Relaxed structures: Co4NiSi10

Biaxial strain was applied to Co4NiSi10 in the (001) plane. Positive strain is tensile. The atoms and the rest of the lattice relaxed, so that the only stress is the imposed one.

Co4NiSi10 (I4/m), -0.75% biaxial strain in the (001) plane, relaxed in PBEsol (VASP):
{"group": "I4/m", "cell": {"a": 8.344, "c": 5.377}, "sites": [["Co", "8h", 0.1002, 0.2995, 0], ["Ni", "2b", 0, 0, 0.5], ["Si", "4d", 0, 0.5, 0.25], ["Si", "16i", 0.1005, 0.7979, 0.2481]]}

Co4NiSi10 (I4/m), -1.5% biaxial strain in the (001) plane, relaxed in PBEsol (VASP):
{"group": "I4/m", "cell": {"a": 8.281, "c": 5.429}, "sites": [["Co", "8h", 0.1004, 0.2997, 0], ["Ni", "2b", 0, 0, 0.5], ["Si", "4d", 0, 0.5, 0.25], ["Si", "16i", 0.1004, 0.798, 0.2478]]}

Co4NiSi10 (I4/m), -2.25% biaxial strain in the (001) plane, relaxed in PBEsol (VASP):
{"group": "I4/m", "cell": {"a": 8.218, "c": 5.482}, "sites": [["Co", "8h", 0.1006, 0.2999, 0], ["Ni", "2b", 0, 0, 0.5], ["Si", "4d", 0, 0.5, 0.25], ["Si", "16i", 0.1003, 0.7981, 0.2475]]}

Co4NiSi10 (I4/m), -2.25% biaxial strain in the (001) plane, other dimensions held, relaxed in PBEsol (VASP):
{"group": "I4/m", "cell": {"a": 8.218, "c": 5.327}, "sites": [["Co", "8h", 0.1003, 0.2996, 0], ["Ni", "2b", 0, 0, 0.5], ["Si", "4d", 0, 0.5, 0.25], ["Si", "16i", 0.1004, 0.7981, 0.2482]]}
